Relaxed structures: Ge3Si

In Ge3Si, one Ge atom in 21 (next to 1 Ge and 3 Si) was replaced by P, Ga or Sb. All runs used one cell of 28 atoms, in which the atoms and the lattice relaxed.

P substituting for Ge (next to 1 Ge and 3 Si) in Ge3Si (R3m), 1 in 21, relaxed in r2SCAN (VASP):
{"group": "R3", "cell": {"a": 10.452, "c": 19.377}, "sites": [["Ge", "3a", 0, 0, 0.124], ["Ge", "3a", 0, 0, 0.5021], ["Ge", "9b", 0.0468, 0.238, 0.7911], ["Ge", "9b", 0.0481, 0.24, 0.6647], ["Ge", "9b", 0.0482, 0.2393, 0.1676], ["Ge", "9b", 0.1418, 0.7126, 0.1261], ["Ge", "9b", 0.1443, 0.7175, 0.9993], ["Ge", "9b", 0.1445, 0.7129, 0.5019], ["P", "3a", 0, 0, 0.9978], ["Si", "3a", 0, 0, 0.6249], ["Si", "9b", 0.0502, 0.2379, 0.2911], ["Si", "9b", 0.1467, 0.7125, 0.6254]]}

P substituting for Ge (next to 1 Ge and 3 Si) in Ge3Si (R3m), 1 in 21, relaxed in PBEsol (VASP):
{"group": "R3", "cell": {"a": 10.444, "c": 19.354}, "sites": [["Ge", "3a", 0, 0, 0.1238], ["Ge", "3a", 0, 0, 0.5022], ["Ge", "9b", 0.0467, 0.2381, 0.7909], ["Ge", "9b", 0.0481, 0.2402, 0.6645], ["Ge", "9b", 0.0481, 0.2392, 0.1676], ["Ge", "9b", 0.1416, 0.7125, 0.1262], ["Ge", "9b", 0.1445, 0.7178, 0.9994], ["Ge", "9b", 0.1447, 0.7127, 0.5018], ["P", "3a", 0, 0, 0.9979], ["Si", "3a", 0, 0, 0.625], ["Si", "9b", 0.0505, 0.2377, 0.2911], ["Si", "9b", 0.1468, 0.7123, 0.6255]]}

P substituting for Ge (next to 1 Ge and 3 Si) in Ge3Si (R3m), 1 in 21, relaxed in LDA (CP2K):
{"group": "R3", "cell": {"a": 10.316, "c": 19.121}, "sites": [["Ge", "3a", 0, 0, 0.4981], ["Ge", "3a", 0, 0, 0.8758], ["Ge", "9b", 0.046, 0.8085, 0.5405], ["Ge", "9b", 0.0462, 0.8112, 0.1652], ["Ge", "9b", 0.0509, 0.8111, 0.6671], ["Ge", "9b", 0.1414, 0.4267, 0.0018], ["Ge", "9b", 0.1421, 0.4286, 0.8756], ["Ge", "9b", 0.1422, 0.4273, 0.4993], ["P", "3a", 0, 0, 0.0018], ["Si", "3a", 0, 0, 0.3751], ["Si", "9b", 0.0459, 0.8128, 0.0414], ["Si", "9b", 0.1458, 0.4288, 0.3755]]}

Ga substituting for Ge (next to 1 Ge and 3 Si) in Ge3Si (R3m), 1 in 21, relaxed in r2SCAN (VASP):
{"group": "R3", "cell": {"a": 10.473, "c": 19.511}, "sites": [["Ga", "3a", 0, 0, 0.9978], ["Ge", "3a", 0, 0, 0.1225], ["Ge", "3a", 0, 0, 0.5019], ["Ge", "9b", 0.0469, 0.2361, 0.1692], ["Ge", "9b", 0.0481, 0.2381, 0.7915], ["Ge", "9b", 0.0483, 0.238, 0.6654], ["Ge", "9b", 0.1415, 0.7131, 0.9979], ["Ge", "9b", 0.1417, 0.7152, 0.5026], ["Ge", "9b", 0.1435, 0.7157, 0.1238], ["Si", "3a", 0, 0, 0.6252], ["Si", "9b", 0.0465, 0.2383, 0.2919], ["Si", "9b", 0.1436, 0.7146, 0.6251]]}

Ga substituting for Ge (next to 1 Ge and 3 Si) in Ge3Si (R3m), 1 in 21, relaxed in PBEsol (VASP):
{"group": "R3", "cell": {"a": 10.461, "c": 19.5}, "sites": [["Ga", "3a", 0, 0, 0.0022], ["Ge", "3a", 0, 0, 0.498], ["Ge", "3a", 0, 0, 0.8776], ["Ge", "9b", 0.0462, 0.8081, 0.6689], ["Ge", "9b", 0.0484, 0.8083, 0.164], ["Ge", "9b", 0.049, 0.8103, 0.543], ["Ge", "9b", 0.1433, 0.4287, 0.8752], ["Ge", "9b", 0.1437, 0.4286, 0.0012], ["Ge", "9b", 0.1441, 0.4305, 0.4974], ["Si", "3a", 0, 0, 0.3748], ["Si", "9b", 0.0478, 0.8105, 0.0414], ["Si", "9b", 0.1413, 0.4283, 0.3747]]}

Ga substituting for Ge (next to 1 Ge and 3 Si) in Ge3Si (R3m), 1 in 21, relaxed in LDA (CP2K):
{"group": "R3", "cell": {"a": 10.339, "c": 19.265}, "sites": [["Ga", "3a", 0, 0, 0.0018], ["Ge", "3a", 0, 0, 0.4983], ["Ge", "3a", 0, 0, 0.8773], ["Ge", "9b", 0.0462, 0.8081, 0.6686], ["Ge", "9b", 0.0484, 0.8083, 0.1644], ["Ge", "9b", 0.049, 0.8103, 0.5429], ["Ge", "9b", 0.1433, 0.4286, 0.8751], ["Ge", "9b", 0.1437, 0.4287, 0.001], ["Ge", "9b", 0.144, 0.4303, 0.4976], ["Si", "3a", 0, 0, 0.3748], ["Si", "9b", 0.0479, 0.8103, 0.0416], ["Si", "9b", 0.1414, 0.4283, 0.3748]]}

Sb substituting for Ge (next to 1 Ge and 3 Si) in Ge3Si (R3m), 1 in 21, relaxed in r2SCAN (VASP):
{"group": "R3", "cell": {"a": 10.551, "c": 19.558}, "sites": [["Ge", "3a", 0, 0, 0.1348], ["Ge", "3a", 0, 0, 0.5016], ["Ge", "9b", 0.0443, 0.2348, 0.6658], ["Ge", "9b", 0.0485, 0.2384, 0.792], ["Ge", "9b", 0.0491, 0.2425, 0.1694], ["Ge", "9b", 0.1424, 0.7152, 0.5001], ["Ge", "9b", 0.1436, 0.714, 0.1242], ["Ge", "9b", 0.1445, 0.7122, 0.998], ["Sb", "3a", 0, 0, 0.9992], ["Si", "3a", 0, 0, 0.6246], ["Si", "9b", 0.0463, 0.2384, 0.2917], ["Si", "9b", 0.1302, 0.7182, 0.6221]]}

Sb substituting for Ge (next to 1 Ge and 3 Si) in Ge3Si (R3m), 1 in 21, relaxed in PBEsol (VASP):
{"group": "R3", "cell": {"a": 10.54, "c": 19.536}, "sites": [["Ge", "3a", 0, 0, 0.1349], ["Ge", "3a", 0, 0, 0.5017], ["Ge", "9b", 0.0441, 0.2346, 0.6659], ["Ge", "9b", 0.0486, 0.2384, 0.792], ["Ge", "9b", 0.0493, 0.2427, 0.1692], ["Ge", "9b", 0.1425, 0.7153, 0.5001], ["Ge", "9b", 0.1436, 0.7138, 0.1242], ["Ge", "9b", 0.1446, 0.7123, 0.998], ["Sb", "3a", 0, 0, 0.9991], ["Si", "3a", 0, 0, 0.6247], ["Si", "9b", 0.0464, 0.2384, 0.2916], ["Si", "9b", 0.1301, 0.7184, 0.6222]]}

Sb substituting for Ge (next to 1 Ge and 3 Si) in Ge3Si (R3m), 1 in 21, relaxed in LDA (CP2K):
{"group": "R3", "cell": {"a": 10.411, "c": 19.294}, "sites": [["Ge", "3a", 0, 0, 0.4986], ["Ge", "3a", 0, 0, 0.8651], ["Ge", "9b", 0.0456, 0.8112, 0.6684], ["Ge", "9b", 0.0472, 0.8103, 0.5424], ["Ge", "9b", 0.0486, 0.8091, 0.1668], ["Ge", "9b", 0.1399, 0.4241, 0.4976], ["Ge", "9b", 0.1428, 0.432, 0.0006], ["Ge", "9b", 0.1435, 0.4283, 0.8747], ["Sb", "3a", 0, 0, 0.0008], ["Si", "3a", 0, 0, 0.3754], ["Si", "9b", 0.0517, 0.7967, 0.0446], ["Si", "9b", 0.1413, 0.4283, 0.375]]}
